Relaxed structures: Cu3Sn

One point defect at a time was put into Cu3Sn: Sn vacancy; Cu-on-Sn antisite; H interstitial. The perfect cell has 24 atoms. Its lattice was held, and the atoms relaxed.

A neutral Cu-on-Sn antisite in Cu3Sn (P63/mmc), 24-atom cell, relaxed in r2SCAN:
{"group": "R32", "cell": {"a": 9.589, "c": 12.719}, "sites": [["Cu", "3b", 0, 0, 0.5], ["Cu", "9d", 0, 0.803, 0], ["Cu", "9e", 0, 0.5231, 0.5], ["Cu", "18f", 0.0043, 0.8386, 0.3358], ["Cu", "18f", 0.015, 0.5141, 0.1665], ["Sn", "6c", 0, 0, 0.1599], ["Sn", "9d", 0, 0.3316, 0]]}

A neutral Cu-on-Sn antisite in Cu3Sn (P63/mmc), 24-atom cell, relaxed in PBEsol:
{"group": "R32", "cell": {"a": 9.538, "c": 12.658}, "sites": [["Cu", "3b", 0, 0, 0.5], ["Cu", "9d", 0, 0.8021, 0], ["Cu", "9e", 0, 0.5224, 0.5], ["Cu", "18f", 0.0045, 0.8394, 0.3356], ["Cu", "18f", 0.0148, 0.5139, 0.1662], ["Sn", "6c", 0, 0, 0.1588], ["Sn", "9d", 0, 0.3311, 0]]}

A neutral H interstitial in Cu3Sn (P63/mmc), 24-atom cell, relaxed in r2SCAN:
{"group": "R32", "cell": {"a": 9.589, "c": 12.719}, "sites": [["Cu", "9d", 0, 0.4892, 0], ["Cu", "9e", 0, 0.1819, 0.5], ["Cu", "18f", 0.0001, 0.1816, 0.837], ["Cu", "18f", 0.0033, 0.4909, 0.3334], ["H", "3b", 0, 0, 0.5], ["Sn", "3a", 0, 0, 0], ["Sn", "6c", 0, 0, 0.3231], ["Sn", "9e", 0, 0.6656, 0.5]]}

A neutral H interstitial in Cu3Sn (P63/mmc), 24-atom cell, relaxed in PBEsol:
{"group": "R32", "cell": {"a": 9.538, "c": 12.658}, "sites": [["Cu", "9d", 0, 0.4893, 0], ["Cu", "9e", 0, 0.1824, 0.5], ["Cu", "18f", 0.0004, 0.181, 0.8368], ["Cu", "18f", 0.003, 0.4911, 0.3335], ["H", "3b", 0, 0, 0.5], ["Sn", "3a", 0, 0, 0], ["Sn", "6c", 0, 0, 0.3235], ["Sn", "9e", 0, 0.6661, 0.5]]}
